Relaxed structures: IrCo2Pt

In IrCo2Pt, one Pt atom in 8 was replaced by Cu, Ga or Ag. All runs used one cell of 32 atoms, in which the atoms and the lattice relaxed.

IrCo2Pt (P4/nmm), spin-polarized, relaxed in r2SCAN:
{"group": "P4/nmm", "origin": 2, "cell": {"a": 3.762, "c": 7.385}, "sites": [["Co", "2b", 0.25, 0.75, 0.5], ["Co", "2c", 0.25, 0.25, 0.7352], ["Ir", "2c", 0.25, 0.25, 0.2738], ["Pt", "2a", 0.25, 0.75, 0]]}

Cu substituting for Pt in IrCo2Pt (P4/nmm), 1 in 8, spin-polarized, relaxed in r2SCAN:
{"group": "I-4m2", "cell": {"a": 7.478, "c": 14.844}, "sites": [["Co", "2c", 0, 0.5, 0.25], ["Co", "2d", 0, 0.5, 0.75], ["Co", "4e", 0, 0, 0.2469], ["Co", "8h", 0.2466, 0.2534, 0.25], ["Co", "8i", 0, 0.2498, 0.367], ["Co", "8i", 0, 0.2504, 0.8675], ["Cu", "2a", 0, 0, 0], ["Ir", "8i", 0, 0.248, 0.6374], ["Ir", "8i", 0, 0.2508, 0.1343], ["Pt", "2b", 0, 0, 0.5], ["Pt", "4f", 0, 0.5, 0.5009], ["Pt", "8g", 0.2461, 0.2461, 0]]}

Cu substituting for Pt in IrCo2Pt (P4/nmm), 1 in 8, spin-polarized, relaxed in PBEsol:
{"group": "I-4m2", "cell": {"a": 7.37, "c": 14.661}, "sites": [["Co", "2c", 0, 0.5, 0.25], ["Co", "2d", 0, 0.5, 0.75], ["Co", "4e", 0, 0, 0.2502], ["Co", "8h", 0.2493, 0.2507, 0.75], ["Co", "8i", 0, 0.2499, 0.8653], ["Co", "8i", 0, 0.2507, 0.3655], ["Cu", "2a", 0, 0, 0], ["Ir", "8i", 0, 0.2473, 0.1343], ["Ir", "8i", 0, 0.2504, 0.6343], ["Pt", "2b", 0, 0, 0.5], ["Pt", "4f", 0, 0.5, 0.0008], ["Pt", "8g", 0.2458, 0.2458, 0]]}

Ga substituting for Pt in IrCo2Pt (P4/nmm), 1 in 8, spin-polarized, relaxed in r2SCAN:
{"group": "I-4m2", "cell": {"a": 7.495, "c": 14.857}, "sites": [["Co", "2c", 0, 0.5, 0.25], ["Co", "2d", 0, 0.5, 0.75], ["Co", "4e", 0, 0, 0.2472], ["Co", "8h", 0.2459, 0.2541, 0.25], ["Co", "8i", 0, 0.2506, 0.3674], ["Co", "8i", 0, 0.256, 0.8652], ["Ga", "2a", 0, 0, 0], ["Ir", "8i", 0, 0.2462, 0.6374], ["Ir", "8i", 0, 0.2513, 0.135], ["Pt", "2b", 0, 0, 0.5], ["Pt", "4f", 0, 0.5, 0.5006], ["Pt", "8g", 0.2464, 0.2464, 0]]}

Ga substituting for Pt in IrCo2Pt (P4/nmm), 1 in 8, spin-polarized, relaxed in PBEsol:
{"group": "I-4m2", "cell": {"a": 7.395, "c": 14.647}, "sites": [["Co", "2c", 0, 0.5, 0.25], ["Co", "2d", 0, 0.5, 0.75], ["Co", "4e", 0, 0, 0.2502], ["Co", "8h", 0.2488, 0.2512, 0.75], ["Co", "8i", 0, 0.2506, 0.3656], ["Co", "8i", 0, 0.2529, 0.8642], ["Ga", "2a", 0, 0, 0], ["Ir", "8i", 0, 0.248, 0.1351], ["Ir", "8i", 0, 0.2497, 0.6343], ["Pt", "2b", 0, 0, 0.5], ["Pt", "4f", 0, 0.5, 0.0009], ["Pt", "8g", 0.2466, 0.2466, 0]]}

Ag substituting for Pt in IrCo2Pt (P4/nmm), 1 in 8, spin-polarized, relaxed in r2SCAN:
{"group": "I-4m2", "cell": {"a": 7.528, "c": 14.839}, "sites": [["Ag", "2a", 0, 0, 0], ["Co", "2c", 0, 0.5, 0.25], ["Co", "2d", 0, 0.5, 0.75], ["Co", "4e", 0, 0, 0.2448], ["Co", "8h", 0.2457, 0.2543, 0.25], ["Co", "8i", 0, 0.2488, 0.3672], ["Co", "8i", 0, 0.254, 0.8659], ["Ir", "8i", 0, 0.2474, 0.6386], ["Ir", "8i", 0, 0.2566, 0.1355], ["Pt", "2b", 0, 0, 0.5], ["Pt", "4f", 0, 0.5, 0.502], ["Pt", "8g", 0.2484, 0.2484, 0.5]]}

Ag substituting for Pt in IrCo2Pt (P4/nmm), 1 in 8, spin-polarized, relaxed in PBEsol:
{"group": "I-4m2", "cell": {"a": 7.419, "c": 14.668}, "sites": [["Ag", "2a", 0, 0, 0], ["Co", "2c", 0, 0.5, 0.25], ["Co", "2d", 0, 0.5, 0.75], ["Co", "4e", 0, 0, 0.2488], ["Co", "8h", 0.2494, 0.2506, 0.75], ["Co", "8i", 0, 0.2496, 0.3652], ["Co", "8i", 0, 0.2521, 0.8638], ["Ir", "8i", 0, 0.25, 0.635], ["Ir", "8i", 0, 0.2528, 0.1355], ["Pt", "2b", 0, 0, 0.5], ["Pt", "4f", 0, 0.5, 0.5001], ["Pt", "8g", 0.249, 0.249, 0.5]]}
